Relaxed structures: B4P3As

One point defect at a time was put into B4P3As: B vacancy (next to 1 As and 3 P); Cu interstitial. The perfect cell has 32 atoms. Its lattice was held, and the atoms relaxed.

A neutral B vacancy (next to 1 As and 3 P) in B4P3As (Amm2), 32-atom cell, spin-polarized, relaxed in r2SCAN (VASP):
31
Lattice="0 -6.4996 0 6.4991 -3.2498 4.5968 -6.4991 -3.2498 4.5968" pbc="T T T"
B 0 -1.681 2.226
As 0 -6.48 3.404
P -3.238 -3.252 3.439
P 3.238 -3.252 3.439
As -3.25 -6.508 3.452
As 3.25 -6.508 3.452
P 0 -3.137 3.518
B -1.63 -9.721 4.61
B 1.63 -9.721 4.61
B -1.618 -6.492 4.647
B 1.618 -6.492 4.647
B -4.864 -3.265 4.587
B 4.864 -3.265 4.587
B -4.882 -6.53 4.677
B 4.882 -6.53 4.677
P -4.826 -8.154 5.73
P 4.826 -8.154 5.73
P -4.866 -4.899 5.735
P -1.62 -4.876 5.744
P 1.62 -4.876 5.744
P 4.866 -4.899 5.735
P -1.625 -8.1 5.761
P 1.625 -8.1 5.761
B -3.252 -8.078 6.873
B 0 -8.079 6.87
B 3.252 -8.078 6.873
B -3.247 -4.925 6.865
B 0 -4.923 6.865
B 3.247 -4.925 6.865
P 0 -6.503 8.042
As 0 -9.758 8.053

A neutral B vacancy (next to 1 As and 3 P) in B4P3As (Amm2), 32-atom cell, spin-polarized, relaxed in PBEsol (GPAW) (doubtful):
31
Lattice="0 -6.4875 0 6.4872 -3.2437 4.588 -6.4872 -3.2437 4.588" pbc="T T T"
P -1.656 -4.914 1.175
P 1.656 -4.914 1.175
B 0 -1.672 2.23
As 0 -6.405 3.326
As -3.256 -6.499 3.45
As 3.256 -6.499 3.45
P -3.238 -3.246 3.435
P 3.238 -3.246 3.435
P 0 -3.157 3.482
B -1.623 -9.704 4.593
B 1.623 -9.704 4.593
B -1.608 -6.464 4.622
B 1.608 -6.464 4.622
B -4.857 -3.262 4.587
B 4.857 -3.262 4.587
B -4.88 -6.534 4.693
B 4.88 -6.534 4.693
P -1.607 -8.079 5.73
P 1.607 -8.079 5.73
P -4.857 -4.892 5.728
P -1.616 -4.861 5.729
P 1.616 -4.861 5.729
P 4.857 -4.892 5.728
B -3.227 -8.063 6.857
B 0 -8.064 6.857
B 3.227 -8.063 6.857
B -3.237 -4.917 6.853
B 0 -4.915 6.853
B 3.237 -4.917 6.853
As 0 -9.744 8.044
P 0 -6.491 8.032

A neutral Cu interstitial in B4P3As (Amm2), 32-atom cell, relaxed in r2SCAN (VASP):
33
Lattice="0 -6.4996 0 6.4991 -3.2498 4.5968 -6.4991 -3.2498 4.5968" pbc="T T T"
B -0.054 -4.836 2.226
B -0.01 -1.683 2.23
B -3.232 -1.676 2.288
As -0.06 -6.567 3.446
As 3.309 -6.567 3.446
P -3.246 -3.257 3.445
P -0.064 -3.2 3.437
P 3.314 -3.2 3.437
As -3.248 -6.497 3.45
Cu 1.625 -4.806 3.454
B -1.641 -9.748 4.605
B 4.891 -9.748 4.605
B -4.874 -6.49 4.642
B -4.874 -3.272 4.574
B 1.625 -9.67 4.664
B -1.643 -6.506 4.674
B 1.625 -6.535 4.694
B 4.892 -6.506 4.674
P -4.874 -8.125 5.667
P -1.604 -8.121 5.739
P 4.854 -8.121 5.739
P -4.874 -4.891 5.735
P -1.612 -4.888 5.735
P 4.861 -4.888 5.735
P 1.625 -8.101 5.792
P 1.625 -4.885 5.827
B -3.196 -8.085 6.823
B -3.24 -4.933 6.826
B -0.006 -8.077 6.875
B 3.255 -8.077 6.875
B -0.017 -4.926 6.885
As -0.002 -9.747 8.047
P -0.004 -6.507 8.042

A neutral Cu interstitial in B4P3As (Amm2), 32-atom cell, relaxed in PBEsol (GPAW):
33
Lattice="0 -6.4875 0 6.4872 -3.2437 4.588 -6.4872 -3.2437 4.588" pbc="T T T"
B -0.054 -4.827 2.22
B -0.01 -1.682 2.221
B -3.225 -1.673 2.284
As -0.062 -6.559 3.439
As 3.306 -6.559 3.439
As -3.242 -6.484 3.443
Cu 1.622 -4.8 3.447
P -3.239 -3.251 3.44
P -0.066 -3.192 3.432
P 3.309 -3.192 3.432
B -1.638 -9.73 4.598
B 4.882 -9.73 4.598
B -4.865 -6.478 4.633
B -4.865 -3.268 4.564
B 1.622 -9.65 4.657
B -1.641 -6.494 4.667
B 1.622 -6.521 4.686
B 4.884 -6.494 4.667
P -4.865 -8.112 5.653
P -1.599 -8.107 5.727
P 4.843 -8.107 5.727
P -4.865 -4.881 5.723
P -1.608 -4.877 5.724
P 4.851 -4.877 5.724
P 1.622 -8.084 5.785
P 1.622 -4.872 5.819
B -3.19 -8.07 6.808
B -3.234 -4.926 6.809
B -0.006 -8.06 6.863
B 3.25 -8.06 6.863
B -0.019 -4.917 6.872
As -0.002 -9.728 8.031
P -0.004 -6.495 8.028
